MoW6Al (R-3m)

MoW6Al was derived from TaW6Al (R-3m; itself made from TaW3 by substitution) by replacing Ta by Mo.

The geometry is from r2SCAN (our DFT code, 500 eV cutoff) under symmetry constraints. Values from the hybrid HSE06 (our DFT code), PBEsol (our DFT code) and the machine-learned potential PET-OMat-S follow a separate relaxation.

Computing times, on virtual CPUs of a shared AMD EPYC server
Method | k-points | One run
r2SCAN (our DFT code) | 9×9×9 | 60 s on 1 CPU
PBEsol (our DFT code) | 9×9×9 | 48 s on 1 CPU
r2SCAN+SOC (our DFT code) | 9×9×9 | 71 s on 2 CPUs
MS1 (VASP) | 9×9×9 | not given
HSE06 (our DFT code) | 7×7×7 | 38 s on 6 CPUs
PET-OMat-S | n/a | under 1 s on 1 CPU
PBEsol+DMFT (w2dynamics) | 10×10×10 | not given
One run is the wall time to compute the 8-atom cell from scratch, at fixed geometry with those k-points, plus any analysis of its bands, orbitals and charges, which differs between methods. DMFT's k-points and times are for primitive cells, which can have fewer atoms, and one run covers its bands and all the iterations of its loop.

HSE06 tends to make a metal's bands too wide and its moments too large, so a GGA is often nearer to measurement. The density of states is a broadened average over interpolated bands, and can be 20% or more from the value at the Fermi level itself.

The crystal is trigonal (R-3m). Its primitive cell in POSCAR format:
MoW6Al
1.0
-4.4647 0 0
2.2323 -3.8665 0
2.2323 1.2888 7.2761
Al Mo W
1 1 6
Direct
0 0 0
0 0.5 0.5
0.7548 0.3774 0.1321
0.253 0.1265 0.3795
0.4946 0.7473 0.2418
0.747 0.8735 0.6205
0.2452 0.6226 0.8679
0.5054 0.2527 0.7582

At 0 K, PBEsol finds no imaginary vibration at the zone centre. In r2SCAN it is unstable against its elements.

Property | r2SCAN | HSE06 | PBEsol | PET-OMat-S
Formation energy (eV/atom) | 0.024 | 0.035 | 0.030 | 0.034
Volume per atom (Å³) | 15.70 | 15.60 | 15.49 | 15.94
Bulk modulus (GPa) | 283 | 293 | 285 | 262
Density of states at E_F (states/eV per atom) | 0.49 | 0.37 | 0.55 | n/a
Shear modulus (GPa) | 123 | 136 | 118 | 107
Debye temperature from elasticity (K) | 366 | 385 | 358 | 342
Highest phonon at Γ (cm⁻¹) | n/a | 322 | 319 | 307

It has no band gap in r2SCAN, and the states at the Fermi level are mainly W d. It has none in HSE06 either. Dynamical mean-field theory (PBEsol+DMFT in w2dynamics; U = 3.2 eV and J = 0.53 eV on Mo d) describes the paramagnet at 600 K. Such results depend on U and J. The paramagnet is a Fermi liquid. It has a mass enhancement of 1.0 and no large unscreened d moment.